Relaxed structures: NbIr

Biaxial strain was applied to NbIr in the (100) plane. Positive strain is tensile. The atoms and the rest of the lattice relaxed, so that the only stress is the imposed one.

NbIr (P4/mmm), relaxed in r2SCAN (VASP):
{"group": "P4/mmm", "cell": {"a": 2.86, "c": 3.876}, "sites": [["Ir", "1d", 0.5, 0.5, 0.5], ["Nb", "1a", 0, 0, 0]]}

NbIr (P4/mmm), relaxed in vdW-DF3-opt2 (Quantum ESPRESSO):
{"group": "P4/mmm", "cell": {"a": 2.855, "c": 3.876}, "sites": [["Ir", "1d", 0.5, 0.5, 0.5], ["Nb", "1a", 0, 0, 0]]}

NbIr (P4/mmm), -0.8% biaxial strain in the (100) plane, relaxed in r2SCAN (VASP):
{"group": "Pmmm", "cell": {"a": 2.838, "b": 2.879, "c": 3.844}, "sites": [["Ir", "1h", 0.5, 0.5, 0.5], ["Nb", "1a", 0, 0, 0]]}

NbIr (P4/mmm), -0.8% biaxial strain in the (100) plane, relaxed in PBEsol (Quantum ESPRESSO):
{"group": "Pmmm", "cell": {"a": 2.815, "b": 2.856, "c": 3.828}, "sites": [["Ir", "1h", 0.5, 0.5, 0.5], ["Nb", "1a", 0, 0, 0]]}

NbIr (P4/mmm), -0.8% biaxial strain in the (100) plane, relaxed in vdW-DF3-opt2 (Quantum ESPRESSO):
{"group": "Pmmm", "cell": {"a": 2.832, "b": 2.873, "c": 3.845}, "sites": [["Ir", "1h", 0.5, 0.5, 0.5], ["Nb", "1a", 0, 0, 0]]}

NbIr (P4/mmm), -1.6% biaxial strain in the (100) plane, relaxed in r2SCAN (VASP):
{"group": "Pmmm", "cell": {"a": 2.815, "b": 2.9, "c": 3.813}, "sites": [["Ir", "1h", 0.5, 0.5, 0.5], ["Nb", "1a", 0, 0, 0]]}

NbIr (P4/mmm), -1.6% biaxial strain in the (100) plane, relaxed in PBEsol (Quantum ESPRESSO):
{"group": "Pmmm", "cell": {"a": 2.792, "b": 2.875, "c": 3.797}, "sites": [["Ir", "1h", 0.5, 0.5, 0.5], ["Nb", "1a", 0, 0, 0]]}

NbIr (P4/mmm), -1.6% biaxial strain in the (100) plane, relaxed in vdW-DF3-opt2 (Quantum ESPRESSO):
{"group": "Pmmm", "cell": {"a": 2.809, "b": 2.892, "c": 3.814}, "sites": [["Ir", "1h", 0.5, 0.5, 0.5], ["Nb", "1a", 0, 0, 0]]}

NbIr (P4/mmm), -2.4% biaxial strain in the (100) plane, relaxed in r2SCAN (VASP):
{"group": "Pmmm", "cell": {"a": 2.792, "b": 2.925, "c": 3.782}, "sites": [["Ir", "1h", 0.5, 0.5, 0.5], ["Nb", "1a", 0, 0, 0]]}

NbIr (P4/mmm), -2.4% biaxial strain in the (100) plane, relaxed in PBEsol (Quantum ESPRESSO):
{"group": "Pmmm", "cell": {"a": 2.77, "b": 2.897, "c": 3.766}, "sites": [["Ir", "1h", 0.5, 0.5, 0.5], ["Nb", "1a", 0, 0, 0]]}

NbIr (P4/mmm), -2.4% biaxial strain in the (100) plane, relaxed in vdW-DF3-opt2 (Quantum ESPRESSO):
{"group": "Pmmm", "cell": {"a": 2.786, "b": 2.915, "c": 3.783}, "sites": [["Ir", "1h", 0.5, 0.5, 0.5], ["Nb", "1a", 0, 0, 0]]}

NbIr (P4/mmm), -2.4% biaxial strain in the (100) plane, other dimensions held, relaxed in r2SCAN (VASP):
{"group": "Pmmm", "cell": {"a": 2.792, "b": 2.861, "c": 3.782}, "sites": [["Ir", "1h", 0.5, 0.5, 0.5], ["Nb", "1a", 0, 0, 0]]}

NbIr (P4/mmm), -2.4% biaxial strain in the (100) plane, other dimensions held, relaxed in PBEsol (Quantum ESPRESSO):
{"group": "Pmmm", "cell": {"a": 2.77, "b": 2.838, "c": 3.766}, "sites": [["Ir", "1h", 0.5, 0.5, 0.5], ["Nb", "1a", 0, 0, 0]]}

NbIr (P4/mmm), -2.4% biaxial strain in the (100) plane, other dimensions held, relaxed in vdW-DF3-opt2 (Quantum ESPRESSO):
{"group": "Pmmm", "cell": {"a": 2.786, "b": 2.855, "c": 3.783}, "sites": [["Ir", "1h", 0.5, 0.5, 0.5], ["Nb", "1a", 0, 0, 0]]}
